Crystal record: Y5CoSb3 (P63/mcm)

The starting structure is that of Tb5CuBi3 (P63/mcm), with Cu replaced by Co, Bi replaced by Sb, and Tb replaced by Y.

Method
VASP relaxed the atoms and the lattice in PBE, with PBE PAW potentials (Co, Y_sv, Sb), a 520 eV cutoff, Gaussian smearing of 0.1 eV and 4×4×4 k-points along the computed cell's own vectors. The spins are collinear and spin–orbit coupling is left out, so no moment has an orbital part. An atom's moment is the part within a sphere round it, so the atoms' moments needn't add up to the cell's. In a test, a search of spin orders like the one below ended with antiparallel spins for three in four known antiferromagnets, and with parallel ones for seven in eight ferromagnets.

Computing times, on virtual CPUs of a shared Intel Xeon server
Method | k-points | Work | Runs | Total CPU time
PBE (VASP) | 4×4×4 | 1 cell of 18 atoms, relaxed | 3 | 3.1 h
A total includes any relaxation, mostly from another method's geometry, and further runs for band edges, spin states, other properties or references, whose cells and meshes can differ.

The PBE formation energy is against the pure elements, each relaxed by the same method, and has no fitted corrections. In a test on known compounds, such values lay typically 0.05 eV per atom from measured enthalpies, and over 0.18 in one case of ten. It doesn't show whether the crystal is stable against other compounds.

Structure
The crystal is hexagonal (P63/mcm). Its 18-atom cell in extended XYZ format, in Å:
18
Lattice="9.0772 0 0 -4.5386 7.8611 0 0 0 6.4495" pbc="T T T"
Co 0 0 0
Co 0 0 3.225
Y 0 5.241 0
Y 4.539 2.62 0
Y 4.539 2.62 3.225
Y 0 5.241 3.225
Y 6.907 0 4.837
Y -3.453 5.981 4.837
Y 1.085 1.88 4.837
Y 2.171 0 1.612
Y -1.085 1.88 1.612
Y 3.453 5.981 1.612
Sb 3.62 0 4.837
Sb -1.81 3.135 4.837
Sb 2.729 4.726 4.837
Sb 5.457 0 1.612
Sb -2.729 4.726 1.612
Sb 1.81 3.135 1.612

Spin moments in μB, in the same order of atoms:
PBE: 0.33 0.33 0.00 0.00 0.00 0.00 −0.04 −0.04 −0.04 −0.04 −0.04 −0.04 0.00 0.00 0.00 0.00 0.00 0.00

Results
Net spin moment of the 18-atom cell: PBE gives 0.32 μB
Formation energy: PBE gives −0.815 eV/atom
Volume: PBE gives 25.57 Å³ per atom

In PBE the state given has parallel spins, and no gap or one of under 0.1 eV. Its spins started with sizes of 2.5 μB on Co. The crystal was first relaxed from a start with parallel spins, and one other pattern of signs was then tried at that geometry. The first state is the one given. The other had no atom with a moment of 0.1 μB or more, with a net moment of 0.00 μB for this cell, and lay 7 meV per atom of Co above it. So small a difference leaves the true order open. The relaxation kept the symmetry of the atoms and their starting spins. Any distortions of under 0.02 Å were then averaged out.